Relaxed structures from a DFT study of Cr on In's site in InN (P63mc)

They can include metastable forms and reference structures, such as a clean host or a free molecule. Learned potentials proposed many of the starting structures, and made any amorphous part.

A periodic cell (CrIn35N36, charge +1, net moment 2 μB), relaxed in DD-RSH-CAM:
72
Lattice="10.6423 0 0 5.3212 9.2165 0 0 0 11.4437" pbc="T T T"
In 10.65 8.197 0.002
N 10.644 2.047 1.893
N 8.867 5.12 2.15
N 7.097 8.187 2.15
N 3.552 2.05 2.151
N 7.095 2.051 2.151
N 5.324 5.119 2.163
N 12.423 5.118 2.151
N 10.646 8.191 2.167
N 14.195 8.187 2.152
In 1.772 1.025 2.788
In 8.873 1.025 2.793
In 10.644 4.09 2.791
In 5.323 1.023 2.855
In 3.552 4.096 2.861
In 7.096 4.097 2.861
In 5.325 7.165 2.86
In 8.872 7.168 2.855
In 12.419 7.166 2.856
N 1.77 1.034 4.963
N 5.33 1.032 5.028
N 8.888 1.033 4.966
N 3.552 4.097 5.031
N 7.109 4.098 5.032
N 10.65 4.086 4.966
N 5.331 7.177 5.03
N 8.874 7.17 5.029
N 12.429 7.169 5.029
In 3.543 2.045 5.706
In 7.115 2.046 5.709
In 10.651 2.052 5.687
In 5.33 5.124 5.707
In 8.89 5.117 5.71
In 12.413 5.116 5.709
In 7.103 8.21 5.708
In 10.651 8.197 5.71
In 14.2 8.209 5.709
N 10.644 2.043 7.845
N 3.53 2.033 7.896
N 7.115 2.033 7.901
N 5.324 5.117 7.877
N 8.892 5.107 7.902
N 12.398 5.107 7.899
N 7.099 8.212 7.899
N 10.645 8.19 7.884
N 14.191 8.21 7.899
In 1.744 1.041 8.595
In 5.322 1.019 8.566
In 8.902 1.039 8.593
In 3.55 4.093 8.559
In 7.097 4.094 8.561
In 10.645 4.054 8.597
In 5.324 7.165 8.561
In 8.873 7.168 8.568
In 12.415 7.167 8.568
N 3.559 4.101 10.73
N 7.102 4.102 10.731
N 5.331 7.17 10.732
N 8.873 7.169 10.748
N 5.329 1.036 10.75
N 9.078 1.143 10.831
N 1.575 1.153 10.831
N 10.655 3.857 10.83
N 12.431 7.166 10.751
Cr 10.644 2.048 11.441
In 3.53 2.074 11.437
In 7.125 2.074 11.437
In 5.33 5.124 11.436
In 8.872 5.096 11.436
In 12.431 5.091 11.437
In 7.077 8.206 11.436
In 14.226 8.203 11.438

A periodic cell (CrIn35N36, charge +2, net moment 1 μB), relaxed in DD-RSH-CAM:
72
Lattice="10.6423 0 0 5.3212 9.2165 0 0 0 11.4437" pbc="T T T"
In 3.547 2.091 0.005
In 7.118 2.089 -0.001
In 8.85 5.107 -0.001
In 12.456 5.098 0.006
In 10.658 8.2 0.009
N 10.648 2.05 1.809
N 7.1 2.054 2.149
N 8.868 5.122 2.143
N 7.1 8.187 2.142
N 14.201 8.189 2.148
N 3.55 2.051 2.154
N 5.325 5.119 2.163
N 12.424 5.116 2.154
N 10.65 8.194 2.17
In 1.79 1.01 2.793
In 8.847 1.008 2.807
In 10.64 4.113 2.795
In 5.324 1.022 2.862
In 3.555 4.097 2.869
In 7.095 4.101 2.868
In 5.329 7.162 2.865
In 8.879 7.172 2.86
In 12.418 7.167 2.861
N 1.768 1.033 4.957
N 5.332 1.035 5.032
N 8.889 1.034 4.966
N 3.551 4.096 5.035
N 7.112 4.097 5.035
N 10.649 4.085 4.959
N 5.332 7.179 5.031
N 8.876 7.171 5.029
N 12.433 7.169 5.032
In 3.543 2.046 5.707
In 7.114 2.048 5.715
In 10.652 2.052 5.676
In 5.33 5.124 5.705
In 8.889 5.119 5.71
In 12.413 5.116 5.709
In 7.104 8.208 5.707
In 10.654 8.198 5.712
In 14.201 8.206 5.713
N 10.64 2.04 7.835
N 3.526 2.029 7.904
N 7.118 2.032 7.913
N 5.322 5.115 7.875
N 8.892 5.107 7.906
N 12.394 5.104 7.905
N 7.099 8.211 7.902
N 10.647 8.19 7.885
N 14.192 8.211 7.909
In 1.735 1.04 8.569
In 5.321 1.017 8.566
In 8.906 1.04 8.573
In 10.642 4.046 8.567
In 3.55 4.093 8.552
In 7.094 4.098 8.555
In 5.326 7.16 8.554
In 8.878 7.17 8.561
In 12.413 7.165 8.565
N 3.561 4.101 10.723
N 7.106 4.104 10.725
N 5.335 7.17 10.725
N 8.881 7.173 10.744
N 5.331 1.038 10.752
N 1.524 1.213 10.84
N 10.681 3.781 10.835
N 12.435 7.166 10.751
N 9.134 1.178 10.877
Cr 10.652 2.054 11.441
In 5.332 5.125 11.439
In 7.074 8.182 11.44
In 14.237 8.188 11.442
